Crystal record: Ca2Mg2SiGe (Cm)

Ca2Mg2SiGe was built from BaMgSi (Pnma) by replacing 50% of the Si by Ge in an ordered pattern, then replacing Ba by Ca, then rearranging the Ge and Si atoms into a pattern of space group Cm.

VASP relaxed the cell in HSE06, with PBE PAW potentials (Mg, Si, Ca_sv, Ge_d), a 500 eV cutoff, Gaussian smearing of 0.02 eV, 25% exact exchange screened at 0.2 1/Å, and energies, forces and stresses corrected to twice the k-points along each axis by r2SCAN's change. A copy was also relaxed with r2SCAN (VASP).

Computing times, on virtual CPUs of a shared Intel Xeon server
Method | k-points | One run
HSE06 (VASP) | 2×2×2 | 12 min on 16 CPUs
r2SCAN (VASP) | 3×3×3 | 4.3 min on 8 CPUs
M06-SX (VASP) | 2×2×2 | 11 min on 16 CPUs
One run is the wall time to compute the 24-atom cell from scratch, at fixed geometry with those k-points, plus any analysis of its bands, orbitals and charges, which differs between methods. Semilocal runs correct the energies, forces and stresses of HSE06 (VASP) for a coarse k-mesh, and a single run's time leaves them out.

The HSE06 k-mesh is coarse, which can put its gap about 0.05 eV off.

Monoclinic, Cm (No. 8), with a = 14.983 Å, b = 8.870 Å, c = 11.193 Å, β = 132.0°
Mg 4b (0.0222, 0.249, 0.9375), 2a (0.7273, 0, 0.0617), 2a (0.2281, 0, 0.0631), 2a (0.6641, 0, 0.4368), 2a (0.1643, 0, 0.4355), 4b (0.0842, 0.251, 0.5637)
Ge 4b (0.2974, 0.250, 0.6155), 2a (0.9519, 0, 0.3846), 2a (0.5669, 0, 0.1151)
Si 2a (0.4524, 0, 0.3845), 2a (0.0680, 0, 0.1153), 4b (0.1815, 0.250, 0.8849)
Ca 4b (0.2745, 0.249, 0.3190), 2a (0.9752, 0, 0.6811), 2a (0.4750, 0, 0.6809), 2a (0.7947, 0, 0.8207), 2a (0.2933, 0, 0.8187), 4b (0.4549, 1/4, 0.1802)

At 0 K, the machine-learned potential MACE-MPA-0 finds no imaginary vibration at the zone centre.

Band gap (eV): HSE06 gives 0.28, r2SCAN gives 0.17
Formation energy (eV/atom): HSE06 gives −0.537, r2SCAN gives −0.578
Volume per atom (Å³): HSE06 gives 23.05, r2SCAN gives 22.94